Relaxed structures: Ti3Al

In Ti3Al, one Ti atom in 18 was replaced by Mg or Mo. All runs used one cell of 24 atoms, in which the atoms and the lattice relaxed.

Ti3Al (P63/mmc), relaxed in TM (VASP):
{"group": "P6_3/mmc", "cell": {"a": 5.728, "c": 4.617}, "sites": [["Al", "2c", "1/3", "2/3", 0.25], ["Ti", "6h", 0.1697, 0.3394, 0.75]]}

Mg substituting for Ti in Ti3Al (P63/mmc), 1 in 18, relaxed in r2SCAN (our DFT code):
24
Lattice="-2.895 -4.9709 4.6468 5.7849 0 4.6437 -2.895 4.9709 4.6468" pbc="T T T"
Ti -1.506 -0.846 3.457
Ti 1.504 -0.829 3.451
Ti -0.026 1.666 3.48
Ti -1.446 -4.137 5.798
Al -2.923 -1.681 5.808
Mg -0.002 -1.669 5.807
Al 2.919 -1.681 5.807
Ti 4.275 0.845 5.8
Ti -1.454 0.883 5.806
Ti 1.45 0.883 5.809
Ti -2.886 3.302 5.843
Al -0.002 3.324 5.807
Al -0.014 -3.318 8.136
Ti 2.89 -3.333 8.129
Ti -4.301 -0.849 8.133
Al -2.885 1.652 8.125
Ti 0.022 1.666 8.134
Al 2.89 1.665 8.129
Ti 1.401 4.122 8.128
Ti -1.509 -0.829 8.163
Ti 1.501 -0.846 8.158
Ti -0.013 -1.669 10.418
Ti -1.453 0.834 10.464
Ti 1.505 0.845 10.458

Mg substituting for Ti in Ti3Al (P63/mmc), 1 in 18, relaxed in PBEsol (our DFT code):
24
Lattice="-2.8696 -4.9242 4.6195 5.7285 0 4.6128 -2.8696 4.9242 4.6195" pbc="T T T"
Ti -1.493 -0.832 3.433
Ti 1.488 -0.819 3.426
Ti -0.026 1.644 3.46
Ti -1.439 -4.113 5.762
Al -2.895 -1.665 5.774
Al 2.886 -1.665 5.769
Mg -0.004 -1.646 5.772
Ti 4.239 0.84 5.766
Ti -1.447 0.871 5.772
Ti 1.438 0.871 5.771
Ti -2.857 3.28 5.807
Al -0.004 3.291 5.772
Al -0.015 -3.285 8.087
Ti 2.86 -3.309 8.078
Ti -4.263 -0.838 8.081
Ti -1.497 -0.819 8.117
Ti 1.484 -0.832 8.11
Al -2.864 1.639 8.075
Ti 0.017 1.644 8.083
Al 2.86 1.651 8.078
Ti 1.384 4.087 8.081
Ti -0.022 -1.644 10.356
Ti -1.44 0.811 10.401
Ti 1.48 0.84 10.39

Mg substituting for Ti in Ti3Al (P63/mmc), 1 in 18, relaxed in TM (VASP):
24
Lattice="-2.8853 -4.9492 4.6314 5.7655 0 4.6282 -2.8853 4.9492 4.6314" pbc="T T T"
Ti -1.499 -0.842 3.449
Ti 1.497 -0.826 3.444
Ti -0.024 1.654 3.469
Ti -1.439 -4.118 5.78
Al -2.913 -1.673 5.789
Mg -0.002 -1.657 5.788
Al 2.909 -1.673 5.787
Ti 4.265 0.839 5.782
Ti -1.452 0.874 5.787
Ti 1.447 0.874 5.789
Ti -2.876 3.293 5.82
Al -0.002 3.309 5.788
Al -0.013 -3.302 8.111
Ti 2.881 -3.322 8.102
Ti -4.287 -0.843 8.107
Ti -1.501 -0.826 8.132
Ti 1.495 -0.842 8.127
Al -2.876 1.647 8.097
Ti 0.02 1.654 8.107
Al 2.881 1.658 8.102
Ti 1.397 4.107 8.1
Ti -0.014 -1.656 10.387
Ti -1.45 0.831 10.427
Ti 1.496 0.839 10.422

Mg substituting for Ti in Ti3Al (P63/mmc), 1 in 18, relaxed in HSE06 (our DFT code):
24
Lattice="-2.8922 -4.9531 4.6261 5.7805 0 4.6237 -2.8922 4.9531 4.6261" pbc="T T T"
Ti -1.505 -0.847 3.44
Ti 1.502 -0.834 3.434
Ti -0.032 1.662 3.462
Ti -1.439 -4.097 5.774
Al -2.925 -1.68 5.78
Mg -0.002 -1.655 5.782
Al 2.922 -1.68 5.783
Ti 4.267 0.841 5.777
Ti -1.453 0.888 5.783
Ti 1.45 0.888 5.78
Ti -2.888 3.275 5.824
Al -0.002 3.314 5.782
Al -0.015 -3.314 8.099
Ti 2.889 -3.317 8.093
Ti -4.296 -0.85 8.104
Ti -1.505 -0.834 8.129
Ti 1.501 -0.847 8.123
Al -2.88 1.639 8.09
Ti 0.029 1.662 8.101
Al 2.889 1.661 8.093
Ti 1.4 4.103 8.085
Ti -0.007 -1.678 10.366
Ti 1.51 0.841 10.41
Ti -1.456 0.856 10.415

Mo substituting for Ti in Ti3Al (P63/mmc), 1 in 18, relaxed in r2SCAN (our DFT code):
24
Lattice="-2.9159 -4.8902 4.6226 5.8221 0 4.6166 -2.9159 4.8902 4.6226" pbc="T T T"
Ti -1.5 -0.896 3.484
Ti 1.495 -0.885 3.471
Ti -0.031 1.587 3.492
Ti -1.412 -3.962 5.778
Al -2.924 -1.64 5.785
Al 2.916 -1.64 5.767
Mo -0.004 -1.418 5.776
Ti -1.52 0.816 5.786
Ti 1.512 0.816 5.766
Ti 4.34 0.856 5.777
Ti -2.908 3.264 5.765
Al -0.004 3.276 5.776
Al -0.012 -3.262 8.082
Ti 2.907 -3.305 8.084
Ti -1.504 -0.885 8.08
Ti 1.492 -0.896 8.067
Ti -4.316 -0.849 8.093
Al -2.912 1.629 8.092
Ti 0.023 1.587 8.059
Al 2.907 1.609 8.084
Ti 1.393 4.042 8.081
Ti -0.016 -1.626 10.409
Ti -1.512 0.928 10.396
Ti 1.474 0.856 10.391

Mo substituting for Ti in Ti3Al (P63/mmc), 1 in 18, relaxed in PBEsol (our DFT code):
24
Lattice="-2.8828 -4.8463 4.597 5.7592 0 4.5931 -2.8828 4.8463 4.597" pbc="T T T"
Ti -1.481 -0.879 3.462
Ti 1.484 -0.869 3.452
Ti -0.025 1.567 3.468
Ti -1.396 -3.933 5.744
Al 2.883 -1.625 5.735
Mo -0.003 -1.41 5.745
Ti 1.488 0.81 5.738
Ti 4.294 0.842 5.742
Ti -2.878 3.239 5.739
Al -0.003 3.242 5.745
Al -2.888 -1.625 5.754
Ti -1.493 0.81 5.751
Ti 2.877 -3.276 8.041
Al -0.012 -3.231 8.035
Ti -1.489 -0.869 8.038
Ti 1.476 -0.879 8.027
Ti -4.277 -0.845 8.049
Ti 0.02 1.567 8.021
Al 2.877 1.598 8.041
Ti 1.388 4.002 8.038
Al -2.876 1.615 8.051
Ti -0.01 -1.607 10.348
Ti 1.46 0.842 10.34
Ti -1.492 0.913 10.342

Mo substituting for Ti in Ti3Al (P63/mmc), 1 in 18, relaxed in TM (VASP):
24
Lattice="-2.9024 -4.8747 4.6114 5.7969 0 4.6065 -2.9024 4.8747 4.6114" pbc="T T T"
Ti -1.49 -0.89 3.473
Ti 1.488 -0.875 3.461
Ti -0.028 1.581 3.48
Ti -1.405 -3.954 5.762
Al -2.908 -1.632 5.771
Al 2.901 -1.632 5.753
Mo -0.003 -1.432 5.762
Ti -1.508 0.815 5.77
Ti 1.501 0.815 5.755
Ti 4.322 0.853 5.761
Ti -2.895 3.256 5.752
Al -0.003 3.262 5.762
Ti 0.021 1.581 8.045
Al -0.012 -3.251 8.063
Ti 2.895 -3.294 8.065
Ti -1.495 -0.875 8.064
Ti 1.484 -0.89 8.052
Ti -4.302 -0.848 8.073
Al -2.897 1.624 8.073
Al 2.895 1.605 8.065
Ti 1.393 4.027 8.063
Ti -0.014 -1.618 10.384
Ti -1.504 0.921 10.374
Ti 1.468 0.853 10.37

Mo substituting for Ti in Ti3Al (P63/mmc), 1 in 18, relaxed in HSE06 (our DFT code):
24
Lattice="-2.9071 -4.8791 4.5961 5.8197 0 4.5997 -2.9071 4.8791 4.5961" pbc="T T T"
Ti -1.498 -0.891 3.462
Ti 1.502 -0.888 3.462
Ti -0.032 1.59 3.477
Al -2.913 -1.641 5.75
Al 2.918 -1.641 5.744
Mo 0.002 -1.403 5.747
Ti 1.522 0.816 5.739
Ti -2.896 3.255 5.731
Al 0.002 3.27 5.747
Ti -1.405 -3.957 5.755
Ti -1.518 0.816 5.754
Ti 4.333 0.848 5.754
Al 0.001 -3.254 8.041
Ti 2.912 -3.297 8.047
Ti -1.497 -0.888 8.032
Ti 1.502 -0.891 8.031
Al -2.903 1.625 8.049
Ti 0.036 1.59 8.016
Al 2.912 1.604 8.047
Ti 1.391 4.035 8.035
Ti -4.294 -0.844 8.054
Ti 1.492 0.848 10.339
Ti -1.498 0.922 10.334
Ti -0.007 -1.624 10.358
